Relaxed structures: Sn3ZnO4

In Sn3ZnO4, every Zn atom was replaced by Mg, Cu or Cd. Each began in the structure of Sn3ZnO4, and the atoms and the lattice relaxed within its symmetry.

Sn3MgO4 (Amm2), relaxed in vdW-DF3-opt2 (Quantum ESPRESSO):
{"group": "Amm2", "cell": {"a": 3.89, "b": 7.579, "c": 9.645}, "sites": [["Mg", "2a", 0, 0, 0.7008], ["O", "2b", 0.5, 0, 0.2241], ["O", "2b", 0.5, 0, 0.7563], ["O", "4d", 0, 0.2416, 0.2434], ["Sn", "2a", 0, 0, 0.1134], ["Sn", "4e", 0.5, 0.2379, 0.3593]]}

Sn3CuO4 (Amm2), relaxed in vdW-DF3-opt2 (Quantum ESPRESSO):
{"group": "Amm2", "cell": {"a": 3.947, "b": 7.375, "c": 9.665}, "sites": [["Cu", "2a", 0, 0, 0.7129], ["O", "2b", 0.5, 0, 0.2238], ["O", "2b", 0.5, 0, 0.7397], ["O", "4d", 0, 0.245, 0.2461], ["Sn", "2a", 0, 0, 0.1111], ["Sn", "4e", 0.5, 0.2411, 0.3601]]}

Sn3CdO4 (Amm2), held on the lattice of Sn3ZnO4, relaxed in vdW-DF3-opt2 (Quantum ESPRESSO):
{"group": "Amm2", "cell": {"a": 3.966, "b": 7.444, "c": 9.626}, "sites": [["Cd", "2a", 0, 0, 0.6459], ["O", "2b", 0.5, 0, 0.2291], ["O", "2b", 0.5, 0, 0.7571], ["O", "4d", 0, 0.2323, 0.2584], ["Sn", "2a", 0, 0, 0.1223], ["Sn", "4e", 0.5, 0.2422, 0.3643]]}
